Crystal record: Y5Pb2O12 (C2/m)

Y5Pb2O12 was built from Y5Ge2O12 (C2/m) by replacing Ge by Pb.

How was it computed?
r2SCAN: meta-GGA DFT (VASP), gave the structure
SevenNet-0: machine-learned potential, relaxed for itself
BEEF-vdW: plane-wave DFT (VASP), relaxed for itself

Computing times, on virtual CPUs of a shared Intel Xeon server
Method | k-points | One run
r2SCAN (VASP) | 6×6×5 | 3.9 min on 16 CPUs
BEEF-vdW (VASP) | 6×6×5 | 3.3 min on 16 CPUs
SevenNet-0 | n/a | under 1 s on 1 CPU
One run is the wall time to compute the 19-atom cell from scratch, at fixed geometry with those k-points, plus any analysis of its bands, orbitals and charges, which differs between methods.

A machine-learned potential finds that this structure, once disturbed, distorts and gains at least 6 meV per atom. BEEF-vdW is a GGA with nonlocal correlation for dispersion forces, fitted with surface chemistry in mind. The density of states is a broadened average over interpolated bands, and can be 20% or more from the value at the Fermi level itself.

What does the calculation predict?
Method | Formation energy (eV/atom) | Volume per atom (Å³) | Bulk modulus (GPa) | Density of states within 0.4 eV of E_F (states/eV per atom)
r2SCAN | −2.817 | 14.23 | n/a | 0.72
SevenNet-0 | −2.587 | 14.69 | 122 | n/a
BEEF-vdW | −2.613 | 14.72 | n/a | 0.83

It has no band gap in r2SCAN, and the states at the Fermi level are mainly O p.

What is known of its stability?
At 0 K, SevenNet-0 finds no imaginary vibration at the zone centre.

Where are the atoms?
data_Y5Pb2O12
_symmetry_space_group_name_H-M 'C2/m'
_symmetry_Int_Tables_number 12
_cell_length_a 12.578
_cell_length_b 6.115
_cell_length_c 7.386
_cell_angle_alpha 90
_cell_angle_beta 107.8
_cell_angle_gamma 90
loop_
_atom_site_label
_atom_site_fract_x
_atom_site_fract_y
_atom_site_fract_z
O1 0.004 0 0.2989
O2 0.5013 0 0.2915
O3 0.1535 0.2503 0.0705
O4 0.3241 0.2274 0.4037
Pb1 0 0.2458 0.5
Y1 0 0 0
Y2 0.2982 0 0.1343
Y3 0.3057 0 0.6686